Relaxed structures: BaS2

The crystal structure of BaS2 was changed from I4/mmm to P21/c, Cmmm, trigonal prismatic (2H) or octahedral (1T). The composition was held, and the atoms and the lattice relaxed within each structure's symmetry.

BaS2 (I4/mmm), unstable to distortion according to a learned potential, relaxed in r2SCAN+D3(BJ) (VASP):
{"group": "I4/mmm", "cell": {"a": 4.307, "c": 9.044}, "sites": [["Ba", "2a", 0, 0, 0], ["S", "4e", 0, 0, 0.3839]]}

BaS2 (I4/mmm), unstable to distortion according to a learned potential, relaxed in PBE+D3(BJ) (VASP):
{"group": "I4/mmm", "cell": {"a": 4.28, "c": 9.038}, "sites": [["Ba", "2a", 0, 0, 0], ["S", "4e", 0, 0, 0.3831]]}

BaS2 (Cmce), relaxed in r2SCAN+D3(BJ) (VASP):
{"group": "Cmce", "cell": {"a": 16.42, "b": 9.389, "c": 9.359}, "sites": [["Ba", "8d", 0.2432, 0, 0.5], ["Ba", "8f", 0, 0.1887, 0.8327], ["S", "16g", 0.1237, 0.0676, 0.2324], ["S", "16g", 0.1281, 0.2374, 0.0858]]}

BaS2 (Cmce), relaxed in PBE+D3(BJ) (VASP):
{"group": "Cmce", "cell": {"a": 16.439, "b": 9.25, "c": 9.326}, "sites": [["Ba", "8d", 0.2447, 0, 0], ["Ba", "8f", 0, 0.1905, 0.6653], ["S", "16g", 0.124, 0.0653, 0.2655], ["S", "16g", 0.1274, 0.2395, 0.4131]]}

BaS2 (Cmmm), relaxed in r2SCAN+D3(BJ) (VASP):
{"group": "Cmmm", "cell": {"a": 4.329, "b": 9.508, "c": 4.22}, "sites": [["Ba", "2a", 0, 0, 0], ["S", "4j", 0, 0.3883, 0.5]]}

BaS2 (Cmmm), relaxed in PBE+D3(BJ) (VASP):
{"group": "Cmmm", "cell": {"a": 4.307, "b": 9.359, "c": 4.198}, "sites": [["Ba", "2a", 0, 0, 0], ["S", "4j", 0, 0.3856, 0.5]]}
